Relaxed structures: CePdP

Films of CePdP with (11-20) faces were cut to different thicknesses. Each has the bulk's composition, and bare surfaces. The in-plane lattice was held at the bulk's, and all atoms relaxed.

The (11-20) surface of CePdP (P63/mmc), 4.1 Å film, spin-polarized, relaxed in PBEsol:
12
Lattice="7.7558 0 0 0 7.1847 0 0 0 15.0741" pbc="T T F"
Pd 5.817 1.093 6.46
P 1.939 1.354 6.506
P 5.817 5.83 6.506
Pd 1.939 6.092 6.46
Ce 0 3.592 6.792
Ce 3.878 3.592 6.792
Ce 0 0 8.282
Ce 3.878 0 8.282
P 5.817 2.238 8.568
Pd 1.939 2.499 8.615
Pd 5.817 4.685 8.615
P 1.939 4.947 8.568

The (11-20) surface of CePdP (P63/mmc), 6.2 Å film, spin-polarized, relaxed in PBEsol:
18
Lattice="7.7558 0 0 0 7.1847 0 0 0 17.1482" pbc="T T F"
P 1.939 1.36 6.399
P 5.817 5.824 6.399
Ce 0 3.592 6.615
Ce 3.878 3.592 6.615
Pd 5.817 1.043 6.687
Pd 1.939 6.141 6.687
Ce 0 0 8.574
Ce 3.878 0 8.574
Pd 1.939 2.323 8.574
P 5.817 2.488 8.574
P 1.939 4.697 8.574
Pd 5.817 4.862 8.574
Pd 5.817 1.043 10.461
Ce 0 3.592 10.533
Ce 3.878 3.592 10.533
Pd 1.939 6.141 10.461
P 1.939 1.36 10.749
P 5.817 5.824 10.749

The (11-20) surface of CePdP (P63/mmc), 8.3 Å film, spin-polarized, relaxed in PBEsol:
24
Lattice="7.7558 0 0 0 7.1847 0 0 0 19.2223" pbc="T T F"
P 1.939 1.393 6.468
P 5.817 5.792 6.468
Pd 5.817 1.023 6.614
Ce 0 3.592 6.645
Ce 3.878 3.592 6.645
Pd 1.939 6.161 6.614
Ce 0 0 8.495
Ce 3.878 0 8.495
P 5.817 2.453 8.517
P 1.939 4.731 8.517
Pd 1.939 2.354 8.691
Pd 5.817 4.831 8.691
Pd 5.817 1.238 10.531
Pd 1.939 5.946 10.531
P 1.939 1.139 10.705
Ce 0 3.592 10.727
Ce 3.878 3.592 10.727
P 5.817 6.046 10.705
Ce 0 0 12.577
Ce 3.878 0 12.577
Pd 1.939 2.569 12.608
Pd 5.817 4.616 12.608
P 5.817 2.199 12.755
P 1.939 4.985 12.755
